Relaxed structures: BaCuGa3

Biaxial strain was applied to BaCuGa3 in the (001) plane. Positive strain is tensile. The atoms and the rest of the lattice relaxed, so that the only stress is the imposed one.

BaCuGa3 (I4mm), relaxed in PBEsol (GPAW):
{"group": "I4mm", "cell": {"a": 4.406, "c": 10.751}, "sites": [["Ba", "2a", 0, 0, 0.0047], ["Cu", "2a", 0, 0, 0.6354], ["Ga", "2a", 0, 0, 0.3971], ["Ga", "4b", 0, 0.5, 0.2498]]}

BaCuGa3 (I4mm), +0.8% biaxial strain in the (001) plane, relaxed in r2SCAN (VASP):
{"group": "I4mm", "cell": {"a": 4.454, "c": 10.823}, "sites": [["Ba", "2a", 0, 0, 0.0055], ["Cu", "2a", 0, 0, 0.6366], ["Ga", "2a", 0, 0, 0.394], ["Ga", "4b", 0, 0.5, 0.2503]]}

BaCuGa3 (I4mm), +0.8% biaxial strain in the (001) plane, relaxed in PBEsol (GPAW):
{"group": "I4mm", "cell": {"a": 4.441, "c": 10.656}, "sites": [["Ba", "2a", 0, 0, 0.0042], ["Cu", "2a", 0, 0, 0.6364], ["Ga", "2a", 0, 0, 0.3973], ["Ga", "4b", 0, 0.5, 0.2495]]}

BaCuGa3 (I4mm), +1.6% biaxial strain in the (001) plane, relaxed in r2SCAN (VASP):
{"group": "I4mm", "cell": {"a": 4.489, "c": 10.737}, "sites": [["Ba", "2a", 0, 0, 0.0051], ["Cu", "2a", 0, 0, 0.6374], ["Ga", "2a", 0, 0, 0.3942], ["Ga", "4b", 0, 0.5, 0.25]]}

BaCuGa3 (I4mm), +1.6% biaxial strain in the (001) plane, relaxed in PBEsol (GPAW):
{"group": "I4mm", "cell": {"a": 4.476, "c": 10.574}, "sites": [["Ba", "2a", 0, 0, 0.0037], ["Cu", "2a", 0, 0, 0.6373], ["Ga", "2a", 0, 0, 0.3975], ["Ga", "4b", 0, 0.5, 0.2491]]}

BaCuGa3 (I4mm), +2.4% biaxial strain in the (001) plane, relaxed in r2SCAN (VASP):
{"group": "I4mm", "cell": {"a": 4.525, "c": 10.659}, "sites": [["Ba", "2a", 0, 0, 0.0048], ["Cu", "2a", 0, 0, 0.6379], ["Ga", "2a", 0, 0, 0.3945], ["Ga", "4b", 0, 0.5, 0.2498]]}

BaCuGa3 (I4mm), +2.4% biaxial strain in the (001) plane, relaxed in PBEsol (GPAW):
{"group": "I4mm", "cell": {"a": 4.512, "c": 10.495}, "sites": [["Ba", "2a", 0, 0, 0.0033], ["Cu", "2a", 0, 0, 0.6383], ["Ga", "2a", 0, 0, 0.3976], ["Ga", "4b", 0, 0.5, 0.2488]]}

BaCuGa3 (I4mm), +2.4% biaxial strain in the (001) plane, other dimensions held, relaxed in r2SCAN (VASP):
{"group": "I4mm", "cell": {"a": 4.525, "c": 10.915}, "sites": [["Ba", "2a", 0, 0, 0.0053], ["Cu", "2a", 0, 0, 0.6382], ["Ga", "2a", 0, 0, 0.3935], ["Ga", "4b", 0, 0.5, 0.2499]]}

BaCuGa3 (I4mm), +2.4% biaxial strain in the (001) plane, other dimensions held, relaxed in PBEsol (GPAW):
{"group": "I4mm", "cell": {"a": 4.512, "c": 10.751}, "sites": [["Ba", "2a", 0, 0, 0.0041], ["Cu", "2a", 0, 0, 0.6376], ["Ga", "2a", 0, 0, 0.3969], ["Ga", "4b", 0, 0.5, 0.2491]]}
